Relaxed structures: Ca2Cu4SiGe

Films of Ca2Cu4SiGe with (10-10) faces were cut to different thicknesses. Each has the bulk's composition, and bare surfaces. The in-plane lattice was held at the bulk's, and all atoms relaxed.

The (10-10) surface of Ca2Cu4SiGe (P-3m1), 3.5 Å film, relaxed in r2SCAN:
8
Lattice="4.1088 0 0 0 9.8899 0 0 0 15.3599" pbc="T T F"
Cu 0 0.363 6.492
Cu 0 4.598 6.534
Ca 0 7.421 7
Ge 2.054 0 7.68
Si 2.054 4.945 7.68
Ca 0 2.469 8.36
Cu 0 5.292 8.826
Cu 0 9.527 8.868

The (10-10) surface of Ca2Cu4SiGe (P-3m1), 3.5 Å film, relaxed in PBEsol:
8
Lattice="4.0893 0 0 0 9.7762 0 0 0 15.3599" pbc="T T F"
Cu 0 0.426 6.509
Cu 0 4.482 6.551
Ca 0 7.337 6.904
Ge 2.045 0 7.68
Si 2.045 4.888 7.68
Ca 0 2.44 8.456
Cu 0 5.294 8.809
Cu 0 9.35 8.85

The (10-10) surface of Ca2Cu4SiGe (P-3m1), 7.1 Å film, relaxed in r2SCAN:
16
Lattice="4.1088 0 0 0 9.8899 0 0 0 18.8996" pbc="T T F"
Cu 0 0.449 6.657
Cu 0 4.506 6.708
Ca 0 7.385 6.737
Ge 2.054 9.618 7.537
Si 2.054 5.057 7.609
Ca 0 2.477 8.853
Cu 0 5.412 8.968
Cu 0 9.433 8.974
Cu 2.054 0.457 9.926
Cu 2.054 4.478 9.931
Ca 2.054 7.413 10.046
Si 0 4.832 11.29
Ge 0 0.272 11.362
Ca 2.054 2.505 12.163
Cu 2.054 5.384 12.192
Cu 2.054 9.441 12.242

The (10-10) surface of Ca2Cu4SiGe (P-3m1), 7.1 Å film, relaxed in PBEsol:
16
Lattice="4.0893 0 0 0 9.7762 0 0 0 18.8996" pbc="T T F"
Cu 0 0.497 6.672
Cu 0 4.413 6.718
Ca 0 7.302 6.731
Ge 2.045 9.504 7.544
Si 2.045 5.021 7.617
Ca 0 2.45 8.896
Cu 0 5.364 8.966
Cu 0 9.312 8.974
Cu 2.045 0.464 9.926
Cu 2.045 4.412 9.934
Ca 2.045 7.326 10.004
Si 0 4.755 11.283
Ge 0 0.272 11.355
Ca 2.045 2.475 12.168
Cu 2.045 5.363 12.181
Cu 2.045 9.28 12.228

The (10-10) surface of Ca2Cu4SiGe (P-3m1), 10.6 Å film, relaxed in r2SCAN:
24
Lattice="4.1088 0 0 0 9.8899 0 0 0 22.4394" pbc="T T F"
Cu 0 0.53 6.591
Cu 0 4.471 6.686
Ca 0 7.388 6.684
Ge 2.054 9.662 7.477
Si 2.054 5.068 7.624
Ca 0 2.485 8.865
Cu 0 5.399 8.924
Cu 0 9.444 8.866
Cu 2.054 0.455 9.954
Cu 2.054 4.51 10.013
Ca 2.054 7.418 10.037
Ge 0 0 11.22
Si 0 4.945 11.22
Ca 2.054 2.471 12.403
Cu 2.054 5.379 12.426
Cu 2.054 9.435 12.485
Cu 0 4.491 13.516
Cu 0 0.446 13.573
Ca 0 7.405 13.574
Si 2.054 4.822 14.815
Ge 2.054 0.228 14.963
Ca 0 2.502 15.755
Cu 0 5.419 15.753
Cu 0 9.36 15.849

The (10-10) surface of Ca2Cu4SiGe (P-3m1), 10.6 Å film, relaxed in PBEsol:
24
Lattice="4.0893 0 0 0 9.7762 0 0 0 22.4394" pbc="T T F"
Ca 0 7.259 6.712
Cu 0 1.16 6.78
Cu 0 3.854 6.834
Ge 2.045 9.714 7.448
Si 2.045 4.884 7.62
Cu 0 9.367 8.778
Cu 0 5.296 8.855
Ca 0 2.449 9.233
Ca 2.045 7.329 9.919
Cu 2.045 0.405 9.969
Cu 2.045 4.478 10.033
Ge 0 0 11.22
Si 0 4.888 11.22
Cu 2.045 5.298 12.407
Ca 2.045 2.448 12.521
Cu 2.045 9.371 12.47
Ca 0 7.327 13.207
Cu 0 4.48 13.584
Cu 0 0.409 13.661
Si 2.045 4.892 14.819
Ge 2.045 0.063 14.991
Cu 0 5.923 15.605
Ca 0 2.517 15.728
Cu 0 8.617 15.659
